Relaxed structures: IrBiTe

Films of IrBiTe with (001) faces were cut to different thicknesses. Each has the bulk's composition, and bare surfaces. Indices refer to the conventional cell of the ordered crystal (P213). The in-plane lattice was held at the bulk's, and all atoms relaxed.

The (001) surface of IrBiTe (P213), 6.5 Å film, relaxed in r2SCAN:
12
Lattice="6.5673 0 0 0 6.5673 0 0 0 17.9784" pbc="T T F"
Bi 5.612 2.317 6.533
Te 4.176 5.658 6.587
Ir 3.33 3.388 7.517
Ir 6.424 6.557 7.644
Te 0.852 4.144 8.022
Bi 2.365 0.921 8.055
Bi 4.202 4.205 9.923
Te 5.715 0.861 9.956
Ir 0.143 3.274 10.334
Ir 3.237 0.104 10.462
Te 2.392 2.375 11.391
Bi 0.955 5.6 11.445

The (001) surface of IrBiTe (P213), 6.5 Å film, relaxed in PBEsol:
12
Lattice="6.5192 0 0 0 6.5192 0 0 0 17.9784" pbc="T T F"
Bi 5.569 2.293 6.556
Te 4.159 5.617 6.603
Ir 3.308 3.368 7.522
Ir 6.378 6.498 7.66
Te 0.86 4.12 8.023
Bi 2.343 0.923 8.056
Bi 4.176 4.182 9.923
Te 5.659 0.86 9.956
Ir 0.141 3.238 10.318
Ir 3.211 0.108 10.457
Te 2.36 2.357 11.375
Bi 0.95 5.552 11.423

The (001) surface of IrBiTe (P213), 9.8 Å film, relaxed in r2SCAN:
18
Lattice="6.5673 0 0 0 6.5673 0 0 0 21.2381" pbc="T T F"
Bi 5.6 2.13 6.488
Te 4.181 5.494 6.565
Ir 3.322 3.216 7.494
Ir 6.434 6.393 7.66
Te 0.831 3.953 8.031
Bi 2.417 0.733 8.126
Te 5.727 0.861 9.846
Bi 4.187 4.175 9.816
Ir 0.049 3.22 10.577
Ir 3.332 0.064 10.661
Te 2.444 2.422 11.392
Bi 0.903 5.676 11.422
Bi 5.7 2.551 13.112
Te 4.115 5.898 13.207
Ir 3.15 3.458 13.578
Ir 0.038 0.067 13.744
Bi 2.316 1.154 14.75
Te 0.898 4.357 14.674

The (001) surface of IrBiTe (P213), 9.8 Å film, relaxed in PBEsol:
18
Lattice="6.5192 0 0 0 6.5192 0 0 0 21.2381" pbc="T T F"
Bi 5.542 2.026 6.519
Te 4.172 5.374 6.591
Ir 3.289 3.126 7.523
Ir 6.382 6.258 7.714
Te 0.828 3.85 8.045
Bi 2.393 0.66 8.138
Bi 4.166 4.152 9.812
Te 5.679 0.859 9.859
Ir 0.057 3.196 10.567
Ir 3.316 0.064 10.672
Te 2.419 2.4 11.379
Bi 0.906 5.626 11.426
Bi 5.653 2.6 13.1
Te 4.087 5.929 13.194
Ir 3.122 3.52 13.524
Ir 0.03 0.133 13.716
Te 0.913 4.405 14.647
Bi 2.282 1.234 14.719

The (001) surface of IrBiTe (P213), 13.0 Å film, relaxed in r2SCAN:
24
Lattice="6.5673 0 0 0 6.5673 0 0 0 24.4978" pbc="T T F"
Bi 5.592 2.234 6.462
Te 4.144 5.594 6.532
Ir 3.3 3.305 7.464
Ir 6.415 6.492 7.602
Te 0.812 4.047 8.04
Bi 2.394 0.824 8.127
Te 5.723 0.927 9.81
Bi 4.169 4.247 9.778
Ir 0.046 3.297 10.548
Ir 3.315 0.121 10.642
Te 2.457 2.535 11.419
Bi 0.85 5.78 11.45
Bi 5.717 2.497 13.048
Te 4.111 5.819 13.079
Ir 6.521 0.013 13.95
Ir 3.253 3.404 13.856
Bi 2.399 0.963 14.719
Te 0.844 4.211 14.688
Bi 4.173 4.108 16.371
Te 5.755 0.763 16.458
Ir 0.152 3.208 16.895
Ir 3.267 0.022 17.034
Te 2.423 2.311 17.966
Bi 0.975 5.518 18.036

The (001) surface of IrBiTe (P213), 13.0 Å film, relaxed in PBEsol:
24
Lattice="6.5192 0 0 0 6.5192 0 0 0 24.4978" pbc="T T F"
Bi 5.54 2.186 6.502
Te 4.13 5.527 6.57
Ir 3.27 3.264 7.495
Ir 6.368 6.409 7.646
Te 0.812 3.996 8.072
Bi 2.372 0.801 8.154
Te 5.673 0.948 9.824
Bi 4.15 4.248 9.786
Ir 0.058 3.291 10.555
Ir 3.296 0.148 10.665
Te 2.441 2.54 11.427
Bi 0.846 5.758 11.461
Bi 5.673 2.498 13.037
Te 4.079 5.799 13.071
Ir 3.223 3.408 13.833
Ir 6.462 0.031 13.943
Bi 2.37 0.989 14.712
Te 0.846 4.208 14.674
Bi 4.147 4.061 16.344
Te 5.708 0.737 16.426
Ir 0.151 3.149 16.852
Ir 3.249 0.004 17.002
Te 2.389 2.268 17.928
Bi 0.979 5.445 17.996

The (001) surface of IrBiTe (P213), 16.3 Å film, relaxed in r2SCAN:
30
Lattice="6.5673 0 0 0 6.5673 0 0 0 27.7576" pbc="T T F"
Bi 5.603 2.163 6.455
Te 4.154 5.522 6.52
Ir 3.311 3.233 7.454
Ir 6.427 6.419 7.592
Te 0.825 3.976 8.03
Bi 2.404 0.752 8.113
Te 5.737 0.853 9.8
Bi 4.18 4.173 9.768
Ir 0.06 3.225 10.538
Ir 3.323 0.052 10.626
Te 2.465 2.457 11.409
Bi 0.869 5.706 11.447
Bi 5.723 2.423 13.024
Te 4.117 5.747 13.059
Ir 3.251 3.328 13.828
Ir 6.535 6.523 13.93
Bi 2.44 0.86 14.734
Te 0.833 4.104 14.698
Te 5.748 0.826 16.349
Bi 4.152 4.145 16.311
Ir 0.04 3.232 17.132
Ir 3.344 0.058 17.219
Te 2.453 2.431 17.957
Bi 0.897 5.678 17.99
Bi 5.687 2.531 19.645
Te 4.109 5.875 19.728
Ir 3.143 3.432 20.165
Ir 0.028 0.051 20.304
Te 0.871 4.329 21.237
Bi 2.319 1.121 21.303

The (001) surface of IrBiTe (P213), 16.3 Å film, relaxed in PBEsol:
30
Lattice="6.5192 0 0 0 6.5192 0 0 0 27.7576" pbc="T T F"
Bi 5.548 2.095 6.511
Te 4.136 5.436 6.572
Ir 3.279 3.171 7.498
Ir 6.378 6.316 7.647
Te 0.824 3.907 8.075
Bi 2.379 0.709 8.153
Te 5.686 0.849 9.828
Bi 4.161 4.15 9.788
Ir 0.07 3.195 10.558
Ir 3.303 0.055 10.658
Te 2.448 2.437 11.429
Bi 0.865 5.659 11.47
Bi 5.678 2.401 13.025
Te 4.089 5.702 13.06
Ir 3.22 3.31 13.82
Ir 6.48 6.469 13.938
Bi 2.418 0.859 14.733
Te 0.83 4.077 14.697
Te 5.707 0.822 16.329
Bi 4.125 4.12 16.287
Ir 0.044 3.205 17.099
Ir 3.33 0.065 17.2
Te 2.427 2.411 17.93
Bi 0.901 5.629 17.97
Bi 5.639 2.55 19.604
Te 4.083 5.872 19.683
Ir 3.118 3.463 20.111
Ir 0.019 0.089 20.26
Bi 2.288 1.165 21.247
Te 0.877 4.343 21.186
